Relaxed structures: In6GaPAs6

In In6GaPAs6, one As atom in 18 (site 2 of 6) was replaced by Si, S or Sn. All runs used one cell of 42 atoms, in which the atoms and the lattice relaxed.

In6GaPAs6 (Cm), relaxed in r2SCAN:
{"group": "Cm", "cell": {"a": 7.374, "b": 4.256, "c": 24.477, "beta": 95.76}, "sites": [["As", "2a", 0.0685, 0.5, 0.7055], ["As", "2a", 0.145, 0, 0.4349], ["As", "2a", 0.2143, 0.5, 0.143], ["As", "2a", 0.2837, 0, 0.8511], ["As", "2a", 0.4296, 0, 0.289], ["As", "2a", 0.499, 0.5, 0.997], ["Ga", "2a", 0.035, 0.5, 0.6048], ["In", "2a", 0.1089, 0, 0.3267], ["In", "2a", 0.1783, 0.5, 0.0347], ["In", "2a", 0.2476, 0, 0.7428], ["In", "2a", 0.3243, 0.5, 0.4728], ["In", "2a", 0.3936, 0, 0.1808], ["In", "2a", 0.4629, 0.5, 0.8888], ["P", "2a", 0.3594, 0.5, 0.5782]]}

In6GaPAs6 (Cm), relaxed in PBEsol:
{"group": "Cm", "cell": {"a": 7.345, "b": 4.239, "c": 24.433, "beta": 95.75}, "sites": [["As", "2a", 0.0683, 0.5, 0.7052], ["As", "2a", 0.145, 0, 0.435], ["As", "2a", 0.2142, 0.5, 0.1429], ["As", "2a", 0.2836, 0, 0.8509], ["As", "2a", 0.4296, 0, 0.289], ["As", "2a", 0.4989, 0.5, 0.9969], ["Ga", "2a", 0.0348, 0.5, 0.6042], ["In", "2a", 0.1091, 0, 0.3271], ["In", "2a", 0.1783, 0.5, 0.0348], ["In", "2a", 0.2476, 0, 0.7427], ["In", "2a", 0.3245, 0.5, 0.4733], ["In", "2a", 0.3937, 0, 0.181], ["In", "2a", 0.4629, 0.5, 0.8887], ["P", "2a", 0.3594, 0.5, 0.5783]]}

In6GaPAs6 (Cm), relaxed in HSE06:
{"group": "Cm", "cell": {"a": 7.368, "b": 4.254, "c": 24.514, "beta": 95.75}, "sites": [["As", "2a", 0.0686, 0.5, 0.7059], ["As", "2a", 0.1449, 0, 0.4346], ["As", "2a", 0.2143, 0.5, 0.143], ["As", "2a", 0.2838, 0, 0.8514], ["As", "2a", 0.4296, 0, 0.2888], ["As", "2a", 0.4991, 0.5, 0.9972], ["Ga", "2a", 0.0351, 0.5, 0.6051], ["In", "2a", 0.1088, 0, 0.3265], ["In", "2a", 0.1783, 0.5, 0.0349], ["In", "2a", 0.2477, 0, 0.7433], ["In", "2a", 0.3241, 0.5, 0.4723], ["In", "2a", 0.3935, 0, 0.1807], ["In", "2a", 0.463, 0.5, 0.889], ["P", "2a", 0.3592, 0.5, 0.5775]]}

Si substituting for As (site 2 of 6) in In6GaPAs6 (Cm), 1 in 18, relaxed in r2SCAN:
42
Lattice="-6.3797 -3.6847 -0.0116 -6.3785 3.6827 -0.0231 2.0599 -1.1895 -24.3405" pbc="T T T"
As -6.445 -1.198 -24.289
As -2.186 -1.187 -24.278
As -4.304 2.485 -24.298
In -6.423 -1.199 -21.663
In -2.174 -1.205 -21.651
In -4.301 2.483 -21.669
As -8.557 0.024 -20.746
As -4.3 0.031 -20.735
As -0.052 0.03 -20.726
In -8.548 0.022 -18.114
In -4.294 0.025 -18.102
In -0.041 0.024 -18.091
As -4.298 -2.43 -17.186
As -6.424 1.252 -17.198
As -2.171 1.253 -17.185
Ga -4.295 -2.432 -14.732
Ga -6.421 1.25 -14.743
Ga -2.165 1.25 -14.73
P -6.422 -1.205 -14.091
P -2.169 -1.204 -14.079
P -4.296 2.48 -14.096
In -6.417 -1.208 -11.52
In -2.164 -1.206 -11.509
In -4.291 2.477 -11.527
As -8.55 0.021 -10.612
As -4.295 0.026 -10.6
As -0.041 0.024 -10.583
In -8.549 0.01 -7.971
In -4.284 0.031 -7.959
In -0.018 0.01 -7.94
As -4.287 -2.419 -7.034
As -6.428 1.238 -7.046
As -2.153 1.243 -7.031
In -4.258 -2.516 -4.384
In -6.329 1.261 -4.395
In -2.18 1.258 -4.377
As -6.394 -1.221 -3.515
As -2.141 -1.22 -3.503
Si -4.27 2.466 -3.491
In -6.369 -1.233 -0.874
In -2.118 -1.235 -0.862
In -4.234 2.445 -0.926

Si substituting for As (site 2 of 6) in In6GaPAs6 (Cm), 1 in 18, relaxed in PBEsol:
42
Lattice="-6.3616 -3.6731 -0.0129 -6.3613 3.6727 -0.0249 2.0482 -1.1846 -24.2192" pbc="T T T"
As -6.436 -1.191 -24.176
As -2.189 -1.179 -24.163
As -4.301 2.481 -24.185
In -6.412 -1.192 -21.556
In -4.297 2.48 -21.562
In -2.175 -1.199 -21.543
As -8.541 0.028 -20.647
As -4.296 0.035 -20.634
As -0.06 0.033 -20.624
In -8.529 0.024 -18.021
In -4.287 0.027 -18.008
In -0.045 0.025 -17.996
As -4.291 -2.421 -17.096
As -6.412 1.251 -17.109
As -2.169 1.251 -17.094
Ga -6.407 1.248 -14.65
Ga -4.286 -2.424 -14.638
Ga -2.163 1.248 -14.636
P -6.407 -1.199 -14.027
P -2.166 -1.199 -14.014
P -4.288 2.474 -14.032
In -6.4 -1.204 -11.47
In -2.159 -1.203 -11.458
In -4.28 2.47 -11.477
As -8.527 0.021 -10.565
As -4.283 0.026 -10.553
As -0.042 0.023 -10.535
In -8.526 0.008 -7.935
In -4.271 0.032 -7.922
In -0.016 0.008 -7.903
As -4.274 -2.413 -7.002
As -6.41 1.233 -7.014
As -2.144 1.237 -6.998
In -4.249 -2.507 -4.362
In -6.315 1.26 -4.374
In -2.176 1.256 -4.354
As -6.376 -1.216 -3.507
As -2.135 -1.217 -3.495
Si -4.258 2.458 -3.48
In -6.354 -1.227 -0.876
In -2.114 -1.23 -0.863
In -4.226 2.44 -0.922

Si substituting for As (site 2 of 6) in In6GaPAs6 (Cm), 1 in 18, relaxed in HSE06:
42
Lattice="-6.3663 -3.6754 -0.0001 -6.3665 3.6757 -0.0002 2.1221 -1.2252 -24.4665" pbc="T T T"
As -6.372 -1.229 -24.379
As -2.121 -1.218 -24.379
As -4.237 2.446 -24.379
In -6.361 -1.223 -21.748
In -2.121 -1.23 -21.748
In -4.247 2.452 -21.748
As -8.488 -0.004 -20.817
As -4.24 0.001 -20.817
As -0.002 0.001 -20.817
In -8.489 -0.001 -18.184
In -4.244 0.001 -18.183
In -0.001 0 -18.183
As -4.244 -2.45 -17.265
As -6.367 1.225 -17.265
As -2.122 1.225 -17.262
Ga -4.245 -2.449 -14.805
Ga -6.368 1.225 -14.805
Ga -2.122 1.225 -14.804
P -6.367 -1.225 -14.13
P -2.123 -1.225 -14.13
P -4.245 2.451 -14.134
In -6.367 -1.224 -11.565
In -2.123 -1.225 -11.565
In -4.246 2.451 -11.571
As -8.491 0 -10.641
As -4.245 0.003 -10.641
As 0 0 -10.641
In -8.501 -0.006 -8.003
In -4.245 0.014 -8.003
In 0.011 -0.006 -8.003
As -4.245 -2.436 -7.067
As -6.379 1.219 -7.067
As -2.111 1.219 -7.067
In -4.244 -2.511 -4.425
In -6.314 1.255 -4.425
In -2.174 1.255 -4.425
As -6.366 -1.225 -3.5
As -2.122 -1.225 -3.5
Si -4.244 2.45 -3.465
In -4.243 2.45 -0.902
In -6.365 -1.226 -0.849
In -2.121 -1.226 -0.849

S substituting for As (site 2 of 6) in In6GaPAs6 (Cm), 1 in 18, relaxed in r2SCAN:
42
Lattice="-6.3994 -3.7063 -0.0039 -6.3895 3.6889 -0.0078 2.1073 -1.2166 -24.332" pbc="T T T"
As -6.417 -1.228 -24.282
As -2.155 -1.224 -24.278
As -4.278 2.47 -24.287
In -6.414 -1.238 -21.619
In -2.145 -1.221 -21.615
In -4.265 2.462 -21.622
As -8.542 0.001 -20.723
As -4.282 0.002 -20.719
As -0.012 0.007 -20.715
In -8.536 -0.006 -18.068
In -4.273 0 -18.064
In -0.009 0.005 -18.06
As -4.28 -2.463 -17.169
As -6.407 1.231 -17.173
As -2.143 1.237 -17.17
Ga -4.278 -2.463 -14.703
Ga -6.405 1.231 -14.707
Ga -2.143 1.237 -14.703
P -6.41 -1.229 -14.084
P -2.151 -1.229 -14.08
P -4.278 2.47 -14.08
In -6.411 -1.231 -11.528
In -2.149 -1.227 -11.524
In -4.276 2.469 -11.518
As -8.542 0.001 -10.596
As -4.282 0.002 -10.592
As -0.023 0.014 -10.587
In -8.527 0.003 -7.974
In -4.276 -0.013 -7.97
In -0.027 0.016 -7.965
As -4.284 -2.482 -7.036
As -6.392 1.245 -7.04
As -2.166 1.25 -7.033
In -4.267 -2.461 -4.418
In -6.402 1.22 -4.422
In -2.116 1.222 -4.417
As -6.401 -1.235 -3.469
As -2.141 -1.234 -3.465
S -4.26 2.46 -3.501
In -6.391 -1.244 -0.824
In -2.128 -1.238 -0.82
In -4.25 2.454 -0.824

S substituting for As (site 2 of 6) in In6GaPAs6 (Cm), 1 in 18, relaxed in PBEsol:
42
Lattice="-6.3747 -3.6932 -0.0044 -6.3637 3.6741 -0.0087 2.0963 -1.2103 -24.2326" pbc="T T T"
As -6.397 -1.222 -24.183
As -2.151 -1.216 -24.178
As -4.264 2.462 -24.187
In -6.395 -1.233 -21.533
In -2.141 -1.212 -21.528
In -4.249 2.453 -21.535
As -8.513 0.005 -20.637
As -4.271 0.003 -20.633
As -0.015 0.009 -20.628
In -8.504 -0.006 -17.994
In -4.258 0 -17.99
In -0.01 0.006 -17.985
As -4.265 -2.453 -17.095
As -6.383 1.227 -17.1
As -2.136 1.233 -17.097
Ga -4.263 -2.455 -14.633
Ga -6.38 1.226 -14.637
Ga -2.135 1.233 -14.634
P -6.387 -1.225 -14.032
P -2.143 -1.224 -14.027
P -4.262 2.46 -14.025
In -6.386 -1.228 -11.485
In -2.141 -1.223 -11.48
In -4.258 2.458 -11.473
As -8.507 0 -10.557
As -4.265 0 -10.553
As -0.024 0.014 -10.547
In -8.49 0.003 -7.943
In -4.258 -0.016 -7.939
In -0.027 0.016 -7.933
As -4.267 -2.475 -7.011
As -6.364 1.24 -7.016
As -2.158 1.246 -7.008
In -4.251 -2.458 -4.401
In -6.372 1.217 -4.405
In -2.112 1.219 -4.4
As -6.376 -1.231 -3.455
As -2.133 -1.23 -3.451
S -4.244 2.45 -3.488
In -6.368 -1.239 -0.822
In -2.121 -1.233 -0.818
In -4.235 2.445 -0.831

S substituting for As (site 2 of 6) in In6GaPAs6 (Cm), 1 in 18, relaxed in HSE06:
42
Lattice="-6.3993 -3.6931 0 -6.4006 3.6954 0 2.1336 -1.2318 -24.385" pbc="T T T"
As -6.399 -1.231 -24.329
As -2.132 -1.231 -24.329
As -4.266 2.463 -24.328
In -6.406 -1.235 -21.661
In -2.132 -1.223 -21.661
In -4.259 2.459 -21.66
As -8.532 0.007 -20.761
As -4.27 -0.003 -20.761
As 0.006 -0.003 -20.761
In -8.533 0.003 -18.104
In -4.268 0 -18.104
In 0 0 -18.104
As -4.266 -2.463 -17.207
As -6.399 1.233 -17.207
As -2.134 1.232 -17.21
Ga -4.267 -2.463 -14.731
Ga -6.4 1.233 -14.731
Ga -2.135 1.232 -14.732
P -6.4 -1.23 -14.097
P -2.133 -1.231 -14.097
P -4.267 2.463 -14.089
In -6.401 -1.23 -11.542
In -2.134 -1.23 -11.542
In -4.268 2.464 -11.53
As -8.529 0.004 -10.608
As -4.267 -0.004 -10.608
As -0.004 0.002 -10.608
In -8.521 0.01 -7.982
In -4.267 -0.014 -7.982
In -0.014 0.008 -7.982
As -4.266 -2.484 -7.05
As -6.381 1.244 -7.05
As -2.153 1.243 -7.05
In -4.267 -2.454 -4.427
In -6.407 1.229 -4.427
In -2.128 1.229 -4.427
As -6.4 -1.231 -3.471
As -2.133 -1.231 -3.471
S -4.267 2.464 -3.489
In -6.399 -1.231 -0.825
In -2.132 -1.231 -0.826
In -4.267 2.463 -0.814

Sn substituting for As (site 2 of 6) in In6GaPAs6 (Cm), 1 in 18, spin-polarized, relaxed in r2SCAN:
42
Lattice="-6.4012 -3.6952 -0.0012 -6.4016 3.6959 -0.0024 2.127 -1.228 -24.5025" pbc="T T T"
As -2.14 -1.251 -24.362
As -6.388 -1.216 -24.363
As 2.109 -1.218 -24.363
In -2.139 -1.251 -21.727
In -6.387 -1.218 -21.728
In -4.291 2.477 -21.73
As -8.54 -0.013 -20.817
As -4.259 0.011 -20.816
As -0.018 0.01 -20.815
In -8.54 -0.001 -18.18
In -4.269 0.005 -18.179
In -0.007 0.004 -18.178
As -4.272 -2.46 -17.278
As -6.407 1.234 -17.279
As -2.138 1.234 -17.269
Ga -4.272 -2.459 -14.822
Ga -6.408 1.234 -14.823
Ga -2.136 1.233 -14.816
P -6.405 -1.229 -14.178
P -2.138 -1.23 -14.177
P -4.273 2.467 -14.191
In -6.405 -1.229 -11.609
In -2.138 -1.23 -11.608
In -4.273 2.467 -11.629
As -8.546 -0.001 -10.7
As -4.271 0.01 -10.699
As 0.001 -0.001 -10.697
In -8.555 -0.006 -8.065
In -4.272 0.021 -8.063
In 0.012 -0.007 -8.061
As -4.271 -2.435 -7.144
As -6.428 1.221 -7.145
As -2.116 1.222 -7.145
In -4.268 -2.388 -4.507
In -6.467 1.195 -4.509
In -2.067 1.194 -4.509
As -6.404 -1.231 -3.498
As -2.136 -1.23 -3.497
Sn -4.269 2.464 -3.458
In -6.401 -1.232 -0.824
In -2.133 -1.232 -0.823
In -4.265 2.462 -0.715

Sn substituting for As (site 2 of 6) in In6GaPAs6 (Cm), 1 in 18, spin-polarized, relaxed in PBEsol:
42
Lattice="-6.381 -3.6827 -0.0018 -6.3821 3.6847 -0.0036 2.1168 -1.2223 -24.3973" pbc="T T T"
As -6.371 -1.209 -24.265
As -2.137 -1.246 -24.264
As 2.097 -1.211 -24.265
In -6.37 -1.21 -21.637
In -2.136 -1.245 -21.635
In -4.283 2.473 -21.639
As -8.518 -0.011 -20.732
As -4.248 0.015 -20.73
As -0.023 0.014 -20.728
In -8.517 0.002 -18.102
In -4.259 0.007 -18.1
In -0.01 0.006 -18.098
As -4.261 -2.45 -17.202
As -6.389 1.233 -17.204
As -2.134 1.232 -17.193
Ga -4.26 -2.449 -14.744
Ga -6.39 1.231 -14.746
Ga -2.131 1.231 -14.737
P -6.387 -1.223 -14.119
P -2.133 -1.225 -14.117
P -4.261 2.46 -14.133
In -6.386 -1.224 -11.563
In -2.132 -1.225 -11.561
In -4.261 2.46 -11.582
As -8.52 0 -10.658
As -4.259 0.011 -10.656
As 0 0 -10.653
In -8.53 -0.006 -8.031
In -4.259 0.022 -8.029
In 0.011 -0.007 -8.025
As -4.258 -2.428 -7.115
As -6.408 1.218 -7.117
As -2.111 1.218 -7.113
In -4.257 -2.38 -4.487
In -6.448 1.193 -4.489
In -2.062 1.19 -4.485
As -6.384 -1.225 -3.49
As -2.13 -1.227 -3.488
Sn -4.257 2.457 -3.445
In -6.381 -1.226 -0.83
In -2.127 -1.228 -0.829
In -4.252 2.455 -0.707
